Relaxed structures: Fe5PtNi4

Films of Fe5PtNi4 with (110) faces were cut to different thicknesses. Each has the bulk's composition, and bare surfaces. Indices refer to the conventional cell of the ordered crystal (P4/mmm). The in-plane lattice was held at the bulk's, and all atoms relaxed.

The (110) surface of Fe5PtNi4 (P4/mmm), 3.6 Å film, spin-polarized, relaxed in PBEsol:
20
Lattice="17.6156 0 0 0 3.5962 0 0 0 14.7983" pbc="T T F"
Pt 8.808 0 6.426
Fe 6.913 1.798 6.545
Fe 10.702 1.798 6.545
Ni 1.732 0 6.608
Ni 5.194 0 6.605
Ni 12.422 0 6.605
Ni 15.883 0 6.608
Fe 0 1.798 6.561
Fe 3.467 1.798 6.56
Fe 14.149 1.798 6.56
Fe 0 0 8.238
Fe 3.467 0 8.238
Fe 14.149 0 8.238
Ni 1.732 1.798 8.19
Ni 5.194 1.798 8.194
Ni 12.422 1.798 8.194
Ni 15.883 1.798 8.19
Fe 6.913 0 8.253
Fe 10.702 0 8.253
Pt 8.808 1.798 8.373

The (110) surface of Fe5PtNi4 (P4/mmm), 5.4 Å film, spin-polarized, relaxed in PBEsol:
30
Lattice="17.6156 0 0 0 3.5962 0 0 0 16.5965" pbc="T T F"
Pt 8.808 0 6.357
Fe 6.85 1.798 6.51
Fe 10.766 1.798 6.51
Ni 1.729 0 6.622
Ni 5.181 0 6.632
Ni 12.435 0 6.632
Ni 15.887 0 6.622
Fe 0 1.798 6.586
Fe 3.466 1.798 6.571
Fe 14.15 1.798 6.571
Fe 0 0 8.298
Fe 3.457 0 8.298
Fe 6.927 0 8.298
Fe 10.688 0 8.298
Fe 14.159 0 8.298
Ni 1.734 1.798 8.298
Ni 5.195 1.798 8.298
Pt 8.808 1.798 8.298
Ni 12.421 1.798 8.298
Ni 15.881 1.798 8.298
Ni 1.729 0 9.974
Ni 5.181 0 9.964
Ni 12.435 0 9.964
Ni 15.887 0 9.974
Fe 0 1.798 10.011
Fe 3.466 1.798 10.025
Fe 14.15 1.798 10.025
Fe 6.85 1.798 10.086
Fe 10.766 1.798 10.086
Pt 8.808 0 10.239

The (110) surface of Fe5PtNi4 (P4/mmm), 7.2 Å film, spin-polarized, relaxed in PBEsol:
40
Lattice="17.6156 0 0 0 3.5962 0 0 0 18.3948" pbc="T T F"
Pt 8.808 0 6.308
Fe 6.817 1.798 6.493
Fe 10.799 1.798 6.493
Ni 5.155 0 6.648
Ni 12.461 0 6.648
Fe 0 1.798 6.612
Fe 3.469 1.798 6.601
Fe 14.147 1.798 6.601
Ni 1.732 0 6.657
Ni 15.884 0 6.657
Pt 8.808 1.798 8.219
Fe 0 0 8.317
Fe 3.459 0 8.327
Fe 6.916 0 8.265
Fe 10.7 0 8.265
Fe 14.156 0 8.327
Ni 1.731 1.798 8.321
Ni 5.205 1.798 8.332
Ni 12.411 1.798 8.332
Ni 15.885 1.798 8.321
Ni 1.731 0 10.073
Ni 5.205 0 10.063
Ni 12.411 0 10.063
Ni 15.885 0 10.073
Fe 0 1.798 10.078
Fe 3.459 1.798 10.068
Fe 6.916 1.798 10.13
Fe 10.7 1.798 10.13
Fe 14.156 1.798 10.068
Pt 8.808 0 10.176
Ni 1.732 1.798 11.738
Ni 5.155 1.798 11.747
Ni 12.461 1.798 11.747
Ni 15.884 1.798 11.738
Fe 0 0 11.783
Fe 3.469 0 11.794
Fe 14.147 0 11.794
Fe 6.817 0 11.902
Fe 10.799 0 11.902
Pt 8.808 1.798 12.087
